Relaxed structures: Sn2S3Te

In Sn2S3Te, one Te atom in 4 was replaced by P or As. All runs used one cell of 24 atoms, in which the atoms and the lattice relaxed.

Sn2S3Te (P3m1), relaxed in PBE+D3(BJ) (VASP):
{"group": "P3m1", "cell": {"a": 3.753, "c": 11.987}, "sites": [["S", "1a", 0, 0, 0.0016], ["S", "1b", "1/3", "2/3", 0.7585], ["S", "1c", "2/3", "1/3", 0.2344], ["Sn", "1b", "1/3", "2/3", 0.3555], ["Sn", "1c", "2/3", "1/3", 0.881], ["Te", "1a", 0, 0, 0.5189]]}

P substituting for Te in Sn2S3Te (P3m1), 1 in 4, relaxed in PBE+D3(BJ) (VASP):
{"group": "P3m1", "cell": {"a": 7.415, "c": 12.113}, "sites": [["P", "1a", 0, 0, 0.5119], ["S", "1a", 0, 0, 0.9958], ["S", "1b", "1/3", "2/3", 0.7517], ["S", "1c", "2/3", "1/3", 0.2377], ["S", "3d", 0.0037, 0.5018, 0.9975], ["S", "3d", 0.165, 0.33, 0.2409], ["S", "3d", 0.3347, 0.1674, 0.7695], ["Sn", "1b", "1/3", "2/3", 0.1215], ["Sn", "1c", "2/3", "1/3", 0.6548], ["Sn", "3d", 0.1595, 0.319, 0.6398], ["Sn", "3d", 0.3331, 0.1665, 0.1168], ["Te", "3d", 0.5035, 0.0071, 0.4778]]}

As substituting for Te in Sn2S3Te (P3m1), 1 in 4, relaxed in PBE+D3(BJ) (VASP):
{"group": "P3m1", "cell": {"a": 7.427, "c": 12.094}, "sites": [["As", "1a", 0, 0, 0.4987], ["S", "1a", 0, 0, 0.9965], ["S", "1b", "1/3", "2/3", 0.7551], ["S", "1c", "2/3", "1/3", 0.2386], ["S", "3d", 0.0031, 0.5016, 0.998], ["S", "3d", 0.165, 0.3301, 0.2416], ["S", "3d", 0.3358, 0.1679, 0.7693], ["Sn", "1b", "1/3", "2/3", 0.1217], ["Sn", "1c", "2/3", "1/3", 0.6512], ["Sn", "3d", 0.161, 0.3219, 0.642], ["Sn", "3d", 0.3332, 0.1666, 0.1174], ["Te", "3d", 0.5027, 0.0055, 0.4777]]}
